Relaxed structures: CrSi2

A uniaxial stress strained CrSi2 along [11-20]. Positive strain is tensile. The atoms and the rest of the lattice relaxed, so that the only stress is the imposed one.

CrSi2 (P6222), relaxed in SCAN+rVV10 (VASP):
{"group": "P6_222", "cell": {"a": 4.364, "c": 6.291}, "sites": [["Cr", "3c", 0, 0.5, "2/3"], ["Si", "6i", 0.1657, 0.3314, 0]]}

CrSi2 (P6222), -2% uniaxial strain along [11-20], relaxed in HSE06 (VASP):
{"group": "C222", "cell": {"a": 4.26, "b": 7.549, "c": 6.305}, "sites": [["Cr", "2b", 0, 0.5, 0], ["Cr", "4k", 0.25, 0.25, 0.3331], ["Si", "4g", 0, 0.165, 0], ["Si", "8l", 0.2493, 0.0838, 0.6664]]}

CrSi2 (P6222), -2% uniaxial strain along [11-20], relaxed in PBEsol (VASP):
{"group": "C222", "cell": {"a": 4.279, "b": 7.583, "c": 6.344}, "sites": [["Cr", "2b", 0, 0.5, 0], ["Cr", "4k", 0.25, 0.25, 0.3333], ["Si", "4g", 0, 0.1655, 0], ["Si", "8l", 0.2498, 0.0839, 0.6664]]}

CrSi2 (P6222), -2% uniaxial strain along [11-20], relaxed in r2SCAN (VASP):
{"group": "C222", "cell": {"a": 4.279, "b": 7.582, "c": 6.345}, "sites": [["Cr", "2b", 0, 0.5, 0], ["Cr", "4k", 0.25, 0.25, 0.3332], ["Si", "4g", 0, 0.1652, 0], ["Si", "8l", 0.2493, 0.0838, 0.6664]]}

CrSi2 (P6222), -2% uniaxial strain along [11-20], relaxed in SCAN+rVV10 (VASP):
{"group": "C222", "cell": {"a": 4.277, "b": 7.578, "c": 6.321}, "sites": [["Cr", "2b", 0, 0.5, 0], ["Cr", "4k", 0.25, 0.25, 0.3332], ["Si", "4g", 0, 0.1648, 0], ["Si", "8l", 0.2487, 0.0836, 0.6664]]}

CrSi2 (P6222), -1% uniaxial strain along [11-20], relaxed in HSE06 (VASP):
{"group": "C222", "cell": {"a": 4.304, "b": 7.539, "c": 6.29}, "sites": [["Cr", "2b", 0, 0.5, 0], ["Cr", "4k", 0.25, 0.25, 0.3332], ["Si", "4g", 0, 0.1655, 0], ["Si", "8l", 0.2492, 0.0834, 0.6665]]}

CrSi2 (P6222), -1% uniaxial strain along [11-20], relaxed in PBEsol (VASP):
{"group": "C222", "cell": {"a": 4.323, "b": 7.573, "c": 6.33}, "sites": [["Cr", "2b", 0, 0.5, 0], ["Cr", "4k", 0.25, 0.25, 0.3333], ["Si", "4g", 0, 0.166, 0], ["Si", "8l", 0.2497, 0.0836, 0.6665]]}

CrSi2 (P6222), -1% uniaxial strain along [11-20], relaxed in r2SCAN (VASP):
{"group": "C222", "cell": {"a": 4.323, "b": 7.571, "c": 6.331}, "sites": [["Cr", "2b", 0, 0.5, 0], ["Cr", "4k", 0.25, 0.25, 0.3333], ["Si", "4g", 0, 0.1656, 0], ["Si", "8l", 0.2493, 0.0834, 0.6665]]}

CrSi2 (P6222), -1% uniaxial strain along [11-20], relaxed in SCAN+rVV10 (VASP):
{"group": "C222", "cell": {"a": 4.32, "b": 7.568, "c": 6.306}, "sites": [["Cr", "2b", 0, 0.5, 0], ["Cr", "4k", 0.25, 0.25, 0.3333], ["Si", "4g", 0, 0.1652, 0], ["Si", "8l", 0.2486, 0.0832, 0.6665]]}

CrSi2 (P6222), +1% uniaxial strain along [11-20], relaxed in HSE06 (VASP):
{"group": "C222", "cell": {"a": 4.391, "b": 7.524, "c": 6.262}, "sites": [["Cr", "2b", 0, 0.5, 0], ["Cr", "4k", 0.25, 0.25, 0.3335], ["Si", "4g", 0, 0.1666, 0], ["Si", "8l", 0.249, 0.0826, 0.6668]]}

CrSi2 (P6222), +1% uniaxial strain along [11-20], relaxed in PBEsol (VASP):
{"group": "C222", "cell": {"a": 4.41, "b": 7.555, "c": 6.302}, "sites": [["Cr", "2c", 0, 0.5, 0.5], ["Cr", "4k", 0.25, 0.25, 0.8334], ["Si", "4h", 0, 0.167, 0.5], ["Si", "8l", 0.2497, 0.0829, 0.1668]]}

CrSi2 (P6222), +1% uniaxial strain along [11-20], relaxed in r2SCAN (VASP):
{"group": "C222", "cell": {"a": 4.41, "b": 7.555, "c": 6.302}, "sites": [["Cr", "2c", 0, 0.5, 0.5], ["Cr", "4k", 0.25, 0.25, 0.8334], ["Si", "4h", 0, 0.1666, 0.5], ["Si", "8l", 0.2491, 0.0827, 0.1668]]}

CrSi2 (P6222), +1% uniaxial strain along [11-20], relaxed in SCAN+rVV10 (VASP):
{"group": "C222", "cell": {"a": 4.408, "b": 7.551, "c": 6.276}, "sites": [["Cr", "2b", 0, 0.5, 0], ["Cr", "4k", 0.25, 0.25, 0.3334], ["Si", "4g", 0, 0.1662, 0], ["Si", "8l", 0.2485, 0.0825, 0.6668]]}

CrSi2 (P6222), +2% uniaxial strain along [11-20], relaxed in HSE06 (VASP):
{"group": "C222", "cell": {"a": 4.434, "b": 7.517, "c": 6.248}, "sites": [["Cr", "2c", 0, 0.5, 0.5], ["Cr", "4k", 0.25, 0.25, 0.8336], ["Si", "4h", 0, 0.1671, 0.5], ["Si", "8l", 0.2489, 0.0823, 0.167]]}

CrSi2 (P6222), +2% uniaxial strain along [11-20], relaxed in PBEsol (VASP):
{"group": "C222", "cell": {"a": 4.454, "b": 7.549, "c": 6.287}, "sites": [["Cr", "2b", 0, 0.5, 0], ["Cr", "4k", 0.25, 0.25, 0.3334], ["Si", "4g", 0, 0.1675, 0], ["Si", "8l", 0.2496, 0.0825, 0.6669]]}

CrSi2 (P6222), +2% uniaxial strain along [11-20], relaxed in r2SCAN (VASP):
{"group": "C222", "cell": {"a": 4.454, "b": 7.549, "c": 6.288}, "sites": [["Cr", "2c", 0, 0.5, 0.5], ["Cr", "4k", 0.25, 0.25, 0.8335], ["Si", "4h", 0, 0.1671, 0.5], ["Si", "8l", 0.249, 0.0824, 0.167]]}

CrSi2 (P6222), +2% uniaxial strain along [11-20], relaxed in SCAN+rVV10 (VASP):
{"group": "C222", "cell": {"a": 4.451, "b": 7.543, "c": 6.26}, "sites": [["Cr", "2c", 0, 0.5, 0.5], ["Cr", "4k", 0.25, 0.25, 0.8335], ["Si", "4h", 0, 0.1667, 0.5], ["Si", "8l", 0.2484, 0.0822, 0.167]]}

CrSi2 (P6222), +2% uniaxial strain along [11-20], other dimensions held, relaxed in HSE06 (VASP):
{"group": "C222", "cell": {"a": 4.434, "b": 7.529, "c": 6.277}, "sites": [["Cr", "2c", 0, 0.5, 0.5], ["Cr", "4k", 0.25, 0.25, 0.8336], ["Si", "4h", 0, 0.167, 0.5], ["Si", "8l", 0.2488, 0.0823, 0.1669]]}

CrSi2 (P6222), +2% uniaxial strain along [11-20], other dimensions held, relaxed in PBEsol (VASP):
{"group": "C222", "cell": {"a": 4.454, "b": 7.563, "c": 6.316}, "sites": [["Cr", "2b", 0, 0.5, 0], ["Cr", "4k", 0.25, 0.25, 0.3334], ["Si", "4g", 0, 0.1674, 0], ["Si", "8l", 0.2496, 0.0826, 0.6669]]}

CrSi2 (P6222), +2% uniaxial strain along [11-20], other dimensions held, relaxed in r2SCAN (VASP):
{"group": "C222", "cell": {"a": 4.454, "b": 7.563, "c": 6.316}, "sites": [["Cr", "2c", 0, 0.5, 0.5], ["Cr", "4k", 0.25, 0.25, 0.8335], ["Si", "4h", 0, 0.167, 0.5], ["Si", "8l", 0.249, 0.0824, 0.1669]]}

CrSi2 (P6222), +2% uniaxial strain along [11-20], other dimensions held, relaxed in SCAN+rVV10 (VASP):
{"group": "C222", "cell": {"a": 4.451, "b": 7.559, "c": 6.291}, "sites": [["Cr", "2c", 0, 0.5, 0.5], ["Cr", "4k", 0.25, 0.25, 0.8335], ["Si", "4h", 0, 0.1666, 0.5], ["Si", "8l", 0.2483, 0.0822, 0.1669]]}
